Computed properties of Cs2AuInBr6 (P4/mmm)

This crystal was modelled from Cs2AuInI6 (P4/mmm; itself made from CsPbI3 by substitution) by replacing I by Br.

Method
We optimised the atoms and lattice with plane-wave PBEsol in VASP, keeping the symmetry. For comparison we relaxed it with the machine-learned potential PET-OMAD-S.

Computing times, on virtual CPUs of a shared server
Method | k-points | One run
PBEsol (VASP) | 6×6×3 | 4.3 min on 1 CPU
PET-OMAD-S | n/a | under 1 s on 1 CPU
One run is the wall time to compute the 10-atom cell from scratch, at fixed geometry with those k-points, plus any analysis of its bands, orbitals and charges, which differs between methods.

A machine-learned potential finds that this structure, once disturbed, distorts and gains at least 70 meV per atom. The density of states is a broadened average over interpolated bands, and can be 20% or more from the value at the Fermi level itself. The formation energy's elemental references include the Br2 molecule.

Properties
Method | Formation energy (eV/atom) | Volume per atom (Å³) | Bulk modulus (GPa) | Density of states at E_F (states/eV per atom)
PBEsol | −1.197 | 32.73 | n/a | 0.09
PET-OMAD-S | −1.173 | 32.63 | 30 | n/a

It has no band gap in PBEsol, and the states at the Fermi level are mainly Br p and Au d.

Stability
At 0 K, PET-OMAD-S finds it unstable, with imaginary vibration in a supercell of 40 atoms (down to 141i cm⁻¹).

Structure
The crystal is tetragonal (P4/mmm). Its primitive cell in JSON:
{"lattice_angstrom": [[5.4241, 0.0, 0.0], [0.0, 5.4241, 0.0], [0.0, 0.0, 11.1243]], "species": ["In", "Br", "Br", "Br", "Br", "Br", "Br", "Cs", "Cs", "Au"], "fractional": [[0.0, 0.0, 0.0], [0.0, 0.5, 0.0], [0.5, 0.0, 0.0], [0.0, 0.0, 0.2413], [0.0, 0.5, 0.5], [0.5, 0.0, 0.5], [0.0, 0.0, 0.7587], [0.5, 0.5, 0.2665], [0.5, 0.5, 0.7335], [0.0, 0.0, 0.5]]}